Relaxed structures: Ir3PtAl4

Films of Ir3PtAl4 with (110) faces were cut to different thicknesses. Each has the bulk's composition, and bare surfaces. The in-plane lattice was held at the bulk's, and all atoms relaxed.

Ir3PtAl4 (P4/mmm), relaxed in r2SCAN:
{"group": "P4/mmm", "cell": {"a": 2.921, "c": 12.854}, "sites": [["Al", "2h", 0.5, 0.5, 0.1213], ["Al", "2h", 0.5, 0.5, 0.3658], ["Ir", "1a", 0, 0, 0], ["Ir", "2g", 0, 0, 0.2431], ["Pt", "1b", 0, 0, 0.5]]}

Ir3PtAl4 (P4/mmm), relaxed in PBEsol:
{"group": "P4/mmm", "cell": {"a": 2.911, "c": 12.892}, "sites": [["Al", "2h", 0.5, 0.5, 0.1214], ["Al", "2h", 0.5, 0.5, 0.366], ["Ir", "1a", 0, 0, 0], ["Ir", "2g", 0, 0, 0.2436], ["Pt", "1b", 0, 0, 0.5]]}

The (110) surface of Ir3PtAl4 (P4/mmm), 4.1 Å film, relaxed in r2SCAN:
16
Lattice="12.855 0 0 0 4.1314 0 0 0 15.0584" pbc="T T F"
Al 1.59 0 6.504
Al 4.723 0 6.502
Al 8.132 0 6.502
Al 11.265 0 6.504
Ir 0 2.066 6.504
Ir 3.195 2.066 6.489
Pt 6.428 2.066 6.499
Ir 9.66 2.066 6.489
Ir 0 0 8.554
Ir 3.195 0 8.57
Pt 6.428 0 8.559
Ir 9.66 0 8.57
Al 1.59 2.066 8.554
Al 4.723 2.066 8.557
Al 8.132 2.066 8.557
Al 11.265 2.066 8.554

The (110) surface of Ir3PtAl4 (P4/mmm), 4.1 Å film, relaxed in PBEsol:
16
Lattice="12.8914 0 0 0 4.1164 0 0 0 15.0584" pbc="T T F"
Al 1.594 0 6.476
Al 4.745 0 6.474
Al 8.147 0 6.474
Al 11.298 0 6.476
Ir 0 2.058 6.525
Ir 3.203 2.058 6.51
Pt 6.446 2.058 6.522
Ir 9.689 2.058 6.51
Ir 0 0 8.533
Ir 3.203 0 8.549
Pt 6.446 0 8.536
Ir 9.689 0 8.549
Al 1.594 2.058 8.582
Al 4.745 2.058 8.584
Al 8.147 2.058 8.584
Al 11.298 2.058 8.582

The (110) surface of Ir3PtAl4 (P4/mmm), 6.2 Å film, relaxed in r2SCAN:
24
Lattice="12.855 0 0 0 4.1314 0 0 0 17.1168" pbc="T T F"
Al 1.566 0 6.39
Al 4.716 0 6.449
Al 8.139 0 6.449
Al 11.289 0 6.39
Ir 0 2.066 6.552
Ir 3.128 2.066 6.554
Pt 6.428 2.066 6.61
Ir 9.727 2.066 6.554
Ir 0 0 8.558
Ir 3.137 0 8.558
Pt 6.428 0 8.558
Ir 9.718 0 8.558
Al 1.565 2.066 8.558
Al 4.706 2.066 8.558
Al 8.149 2.066 8.558
Al 11.29 2.066 8.558
Pt 6.428 2.066 10.507
Ir 0 2.066 10.565
Ir 3.128 2.066 10.562
Ir 9.727 2.066 10.562
Al 1.566 0 10.727
Al 4.716 0 10.668
Al 8.139 0 10.668
Al 11.289 0 10.727

The (110) surface of Ir3PtAl4 (P4/mmm), 6.2 Å film, relaxed in PBEsol:
24
Lattice="12.8914 0 0 0 4.1164 0 0 0 17.1168" pbc="T T F"
Al 1.569 0 6.387
Al 4.734 0 6.444
Al 8.157 0 6.444
Al 11.322 0 6.387
Ir 0 2.058 6.56
Ir 3.137 2.058 6.565
Pt 6.446 2.058 6.621
Ir 9.754 2.058 6.565
Ir 0 0 8.558
Ir 3.15 0 8.558
Pt 6.446 0 8.558
Ir 9.741 0 8.558
Al 1.569 2.058 8.558
Al 4.724 2.058 8.558
Al 8.167 2.058 8.558
Al 11.322 2.058 8.558
Pt 6.446 2.058 10.496
Ir 0 2.058 10.557
Ir 3.137 2.058 10.551
Ir 9.754 2.058 10.551
Al 1.569 0 10.729
Al 4.734 0 10.672
Al 8.157 0 10.672
Al 11.322 0 10.729

The (110) surface of Ir3PtAl4 (P4/mmm), 8.2 Å film, relaxed in r2SCAN:
32
Lattice="12.855 0 0 0 4.1314 0 0 0 19.1753" pbc="T T F"
Al 1.569 0 6.374
Al 4.742 0 6.435
Al 8.113 0 6.435
Al 11.286 0 6.374
Ir 0 2.066 6.524
Ir 3.139 2.066 6.537
Ir 9.716 2.066 6.537
Pt 6.428 2.066 6.634
Al 1.558 2.066 8.519
Al 4.697 2.066 8.528
Al 8.158 2.066 8.528
Al 11.297 2.066 8.519
Ir 0 0 8.578
Ir 3.115 0 8.585
Pt 6.428 0 8.632
Ir 9.74 0 8.585
Pt 6.428 2.066 10.544
Al 4.697 0 10.647
Al 8.158 0 10.647
Ir 0 2.066 10.598
Ir 3.115 2.066 10.59
Ir 9.74 2.066 10.59
Al 1.558 0 10.656
Al 11.297 0 10.656
Pt 6.428 0 12.541
Ir 3.139 0 12.638
Ir 9.716 0 12.638
Ir 0 0 12.651
Al 4.742 2.066 12.74
Al 8.113 2.066 12.74
Al 1.569 2.066 12.802
Al 11.286 2.066 12.802

The (110) surface of Ir3PtAl4 (P4/mmm), 8.2 Å film, relaxed in PBEsol:
32
Lattice="12.8914 0 0 0 4.1164 0 0 0 19.1753" pbc="T T F"
Al 1.572 0 6.365
Al 4.752 0 6.437
Al 8.139 0 6.437
Al 11.319 0 6.365
Ir 0 2.058 6.535
Ir 3.135 2.058 6.551
Ir 9.756 2.058 6.551
Pt 6.446 2.058 6.655
Al 1.561 2.058 8.527
Al 4.709 2.058 8.533
Al 8.182 2.058 8.533
Al 11.331 2.058 8.527
Ir 0 0 8.579
Ir 3.125 0 8.587
Pt 6.446 0 8.635
Ir 9.766 0 8.587
Pt 6.446 2.058 10.54
Al 1.561 0 10.648
Al 4.709 0 10.642
Al 8.182 0 10.642
Al 11.331 0 10.648
Ir 0 2.058 10.597
Ir 3.125 2.058 10.588
Ir 9.766 2.058 10.588
Pt 6.446 0 12.52
Ir 0 0 12.64
Ir 3.135 0 12.625
Ir 9.756 0 12.625
Al 4.752 2.058 12.738
Al 8.139 2.058 12.738
Al 1.572 2.058 12.81
Al 11.319 2.058 12.81

The (110) surface of Ir3PtAl4 (P4/mmm), 10.3 Å film, relaxed in r2SCAN:
40
Lattice="12.855 0 0 0 4.1314 0 0 0 21.2337" pbc="T T F"
Al 1.55 0 6.312
Al 11.305 0 6.312
Al 4.729 0 6.43
Al 8.126 0 6.43
Ir 0 2.066 6.517
Ir 3.116 2.066 6.539
Ir 9.739 2.066 6.539
Pt 6.428 2.066 6.658
Al 1.554 2.066 8.508
Al 4.691 2.066 8.527
Al 8.164 2.066 8.527
Al 11.301 2.066 8.508
Ir 0 0 8.563
Ir 3.12 0 8.575
Ir 9.735 0 8.575
Pt 6.428 0 8.677
Al 1.547 0 10.617
Al 4.673 0 10.617
Al 8.182 0 10.617
Al 11.308 0 10.617
Ir 0 2.066 10.617
Ir 3.104 2.066 10.617
Pt 6.428 2.066 10.617
Ir 9.751 2.066 10.617
Pt 6.428 0 12.557
Ir 0 0 12.671
Ir 3.12 0 12.659
Ir 9.735 0 12.659
Al 1.554 2.066 12.726
Al 4.691 2.066 12.707
Al 8.164 2.066 12.707
Al 11.301 2.066 12.726
Pt 6.428 2.066 14.575
Ir 0 2.066 14.717
Ir 3.116 2.066 14.695
Ir 9.739 2.066 14.695
Al 4.729 0 14.804
Al 8.126 0 14.804
Al 1.55 0 14.921
Al 11.305 0 14.921

The (110) surface of Ir3PtAl4 (P4/mmm), 10.3 Å film, relaxed in PBEsol:
40
Lattice="12.8914 0 0 0 4.1164 0 0 0 21.2337" pbc="T T F"
Al 1.555 0 6.312
Al 11.336 0 6.312
Al 4.742 0 6.437
Al 8.149 0 6.437
Ir 0 2.058 6.531
Ir 3.115 2.058 6.555
Ir 9.777 2.058 6.555
Pt 6.446 2.058 6.685
Al 1.557 2.058 8.519
Al 4.703 2.058 8.534
Al 8.188 2.058 8.534
Al 11.334 2.058 8.519
Ir 0 0 8.567
Ir 3.129 0 8.58
Ir 9.762 0 8.58
Pt 6.446 0 8.685
Al 1.552 0 10.617
Al 4.687 0 10.617
Al 8.204 0 10.617
Al 11.34 0 10.617
Ir 0 2.058 10.617
Ir 3.112 2.058 10.617
Pt 6.446 2.058 10.617
Ir 9.779 2.058 10.617
Pt 6.446 0 12.549
Ir 0 0 12.667
Ir 3.129 0 12.653
Ir 9.762 0 12.653
Al 1.557 2.058 12.715
Al 4.703 2.058 12.699
Al 8.188 2.058 12.699
Al 11.334 2.058 12.715
Pt 6.446 2.058 14.549
Ir 0 2.058 14.703
Ir 3.115 2.058 14.678
Ir 9.777 2.058 14.678
Al 4.742 0 14.796
Al 8.149 0 14.796
Al 1.555 0 14.921
Al 11.336 0 14.921
